Relaxed structures: Ge

In pure Ge, one Ge atom in 32 (site 2 of 2) was replaced by Ni, Cu or Zn. All runs used one cell of 32 atoms, in which the atoms and the lattice relaxed.

Ge (P63/mmc), relaxed in vdW-DF3-opt1 (Quantum ESPRESSO):
{"group": "P6_3/mmc", "cell": {"a": 4.01, "c": 13.126}, "sites": [["Ge", "4e", 0, 0, 0.0933], ["Ge", "4f", "1/3", "2/3", 0.1558]]}

Ge (P63/mmc), relaxed in r2SCAN+rVV10 (our DFT code):
{"group": "P6_3/mmc", "cell": {"a": 3.991, "c": 13.087}, "sites": [["Ge", "4e", 0, 0, 0.0933], ["Ge", "4f", "1/3", "2/3", 0.6558]]}

Ni substituting for Ge (site 2 of 2) in Ge (P63/mmc), 1 in 32, relaxed in r2SCAN (our DFT code):
{"group": "P3m1", "cell": {"a": 7.995, "c": 13.035}, "sites": [["Ge", "1a", 0, 0, 0.3254], ["Ge", "1b", "1/3", "2/3", 0.095], ["Ge", "1b", "1/3", "2/3", 0.4068], ["Ge", "1b", "1/3", "2/3", 0.594], ["Ge", "1b", "1/3", "2/3", 0.9076], ["Ge", "1c", "2/3", "1/3", 0.6552], ["Ge", "1c", "2/3", "1/3", 0.8472], ["Ge", "3d", 0.0005, 0.5002, 0.3429], ["Ge", "3d", 0.1659, 0.3319, 0.8458], ["Ge", "3d", 0.1662, 0.3324, 0.6568], ["Ge", "3d", 0.3171, 0.1586, 0.1022], ["Ge", "3d", 0.3291, 0.1646, 0.4022], ["Ge", "3d", 0.3312, 0.1656, 0.5908], ["Ge", "3d", 0.3313, 0.1657, 0.9123], ["Ge", "3d", 0.501, 0.0021, 0.1541], ["Ni", "1a", 0, 0, 0.1479]]}

Ni substituting for Ge (site 2 of 2) in Ge (P63/mmc), 1 in 32, relaxed in PBEsol (our DFT code):
{"group": "P3m1", "cell": {"a": 7.987, "c": 13.029}, "sites": [["Ge", "1a", 0, 0, 0.3245], ["Ge", "1b", "1/3", "2/3", 0.0954], ["Ge", "1b", "1/3", "2/3", 0.4065], ["Ge", "1b", "1/3", "2/3", 0.5938], ["Ge", "1b", "1/3", "2/3", 0.9077], ["Ge", "1c", "2/3", "1/3", 0.6555], ["Ge", "1c", "2/3", "1/3", 0.8473], ["Ge", "3d", 0.0002, 0.5001, 0.3425], ["Ge", "3d", 0.1658, 0.3316, 0.846], ["Ge", "3d", 0.1661, 0.3323, 0.6569], ["Ge", "3d", 0.3143, 0.1572, 0.1026], ["Ge", "3d", 0.3284, 0.1642, 0.4021], ["Ge", "3d", 0.3316, 0.1658, 0.5906], ["Ge", "3d", 0.3317, 0.1658, 0.9127], ["Ge", "3d", 0.5014, 0.0029, 0.1535], ["Ni", "1a", 0, 0, 0.1486]]}

Cu substituting for Ge (site 2 of 2) in Ge (P63/mmc), 1 in 32, relaxed in r2SCAN (our DFT code):
{"group": "P3m1", "cell": {"a": 7.968, "c": 13.18}, "sites": [["Cu", "1a", 0, 0, 0.1589], ["Ge", "1a", 0, 0, 0.3366], ["Ge", "1b", "1/3", "2/3", 0.0957], ["Ge", "1b", "1/3", "2/3", 0.4049], ["Ge", "1b", "1/3", "2/3", 0.5915], ["Ge", "1b", "1/3", "2/3", 0.9086], ["Ge", "1c", "2/3", "1/3", 0.6565], ["Ge", "1c", "2/3", "1/3", 0.845], ["Ge", "3d", 0.1664, 0.3328, 0.8446], ["Ge", "3d", 0.1667, 0.3333, 0.6564], ["Ge", "3d", 0.3165, 0.1583, 0.0955], ["Ge", "3d", 0.3293, 0.1647, 0.406], ["Ge", "3d", 0.3338, 0.1669, 0.5924], ["Ge", "3d", 0.334, 0.167, 0.9092], ["Ge", "3d", 0.5008, 0.0016, 0.3426], ["Ge", "3d", 0.502, 0.004, 0.154]]}

Cu substituting for Ge (site 2 of 2) in Ge (P63/mmc), 1 in 32, relaxed in PBEsol (our DFT code):
{"group": "P3m1", "cell": {"a": 7.96, "c": 13.177}, "sites": [["Cu", "1a", 0, 0, 0.1596], ["Ge", "1a", 0, 0, 0.3356], ["Ge", "1b", "1/3", "2/3", 0.0963], ["Ge", "1b", "1/3", "2/3", 0.4043], ["Ge", "1b", "1/3", "2/3", 0.591], ["Ge", "1b", "1/3", "2/3", 0.9091], ["Ge", "1c", "2/3", "1/3", 0.6569], ["Ge", "1c", "2/3", "1/3", 0.8451], ["Ge", "3d", 0.1664, 0.3328, 0.8447], ["Ge", "3d", 0.1667, 0.3334, 0.6565], ["Ge", "3d", 0.3136, 0.1568, 0.0958], ["Ge", "3d", 0.3287, 0.1643, 0.4061], ["Ge", "3d", 0.334, 0.167, 0.5924], ["Ge", "3d", 0.3342, 0.1671, 0.9095], ["Ge", "3d", 0.501, 0.002, 0.3422], ["Ge", "3d", 0.5026, 0.0052, 0.1535]]}

Zn substituting for Ge (site 2 of 2) in Ge (P63/mmc), 1 in 32, relaxed in r2SCAN (our DFT code):
{"group": "P3m1", "cell": {"a": 7.977, "c": 13.226}, "sites": [["Ge", "1a", 0, 0, 0.3408], ["Ge", "1b", "1/3", "2/3", 0.0944], ["Ge", "1b", "1/3", "2/3", 0.4056], ["Ge", "1b", "1/3", "2/3", 0.5917], ["Ge", "1b", "1/3", "2/3", 0.9085], ["Ge", "1c", "2/3", "1/3", 0.6567], ["Ge", "1c", "2/3", "1/3", 0.8417], ["Ge", "3d", 0.1668, 0.3336, 0.6562], ["Ge", "3d", 0.1668, 0.3337, 0.8435], ["Ge", "3d", 0.3274, 0.1637, 0.091], ["Ge", "3d", 0.3298, 0.1649, 0.4084], ["Ge", "3d", 0.3346, 0.1673, 0.5932], ["Ge", "3d", 0.3354, 0.1677, 0.9075], ["Ge", "3d", 0.5009, 0.0019, 0.3438], ["Ge", "3d", 0.5014, 0.0029, 0.1562], ["Zn", "1a", 0, 0, 0.1614]]}

Zn substituting for Ge (site 2 of 2) in Ge (P63/mmc), 1 in 32, relaxed in PBEsol (our DFT code):
{"group": "P3m1", "cell": {"a": 7.97, "c": 13.213}, "sites": [["Ge", "1a", 0, 0, 0.3402], ["Ge", "1b", "1/3", "2/3", 0.0947], ["Ge", "1b", "1/3", "2/3", 0.4054], ["Ge", "1b", "1/3", "2/3", 0.5915], ["Ge", "1b", "1/3", "2/3", 0.9087], ["Ge", "1c", "2/3", "1/3", 0.6569], ["Ge", "1c", "2/3", "1/3", 0.8419], ["Ge", "3d", 0.1668, 0.3337, 0.8435], ["Ge", "3d", 0.1668, 0.3337, 0.6562], ["Ge", "3d", 0.3255, 0.1627, 0.0914], ["Ge", "3d", 0.3297, 0.1648, 0.4083], ["Ge", "3d", 0.3347, 0.1673, 0.5931], ["Ge", "3d", 0.3354, 0.1677, 0.9077], ["Ge", "3d", 0.501, 0.002, 0.3436], ["Ge", "3d", 0.5018, 0.0035, 0.156], ["Zn", "1a", 0, 0, 0.1613]]}

Zn substituting for Ge (site 2 of 2) in Ge (P63/mmc), 1 in 32, relaxed in LDA (VASP):
{"group": "P3m1", "cell": {"a": 7.942, "c": 13.166}, "sites": [["Ge", "1a", 0, 0, 0.3394], ["Ge", "1b", "1/3", "2/3", 0.0948], ["Ge", "1b", "1/3", "2/3", 0.4053], ["Ge", "1b", "1/3", "2/3", 0.5914], ["Ge", "1b", "1/3", "2/3", 0.9088], ["Ge", "1c", "2/3", "1/3", 0.6571], ["Ge", "1c", "2/3", "1/3", 0.8423], ["Ge", "3d", 0.1668, 0.3336, 0.8435], ["Ge", "3d", 0.1668, 0.3337, 0.6562], ["Ge", "3d", 0.3239, 0.1619, 0.0918], ["Ge", "3d", 0.3296, 0.1648, 0.4081], ["Ge", "3d", 0.3346, 0.1673, 0.593], ["Ge", "3d", 0.3352, 0.1676, 0.9081], ["Ge", "3d", 0.501, 0.002, 0.3433], ["Ge", "3d", 0.5019, 0.0038, 0.1558], ["Zn", "1a", 0, 0, 0.1612]]}

Zn substituting for Ge (site 2 of 2) in Ge (P63/mmc), 1 in 32, relaxed in r2SCAN+rVV10 (our DFT code):
{"group": "P3m1", "cell": {"a": 7.946, "c": 13.182}, "sites": [["Ge", "1a", 0, 0, 0.3409], ["Ge", "1b", "1/3", "2/3", 0.0944], ["Ge", "1b", "1/3", "2/3", 0.4055], ["Ge", "1b", "1/3", "2/3", 0.5915], ["Ge", "1b", "1/3", "2/3", 0.9086], ["Ge", "1c", "2/3", "1/3", 0.6569], ["Ge", "1c", "2/3", "1/3", 0.8418], ["Ge", "3d", 0.1668, 0.3337, 0.6562], ["Ge", "3d", 0.1669, 0.3337, 0.8434], ["Ge", "3d", 0.3268, 0.1634, 0.0911], ["Ge", "3d", 0.33, 0.165, 0.4084], ["Ge", "3d", 0.3347, 0.1673, 0.5932], ["Ge", "3d", 0.3353, 0.1676, 0.9075], ["Ge", "3d", 0.501, 0.0019, 0.3437], ["Ge", "3d", 0.5015, 0.0031, 0.1562], ["Zn", "1a", 0, 0, 0.1617]]}
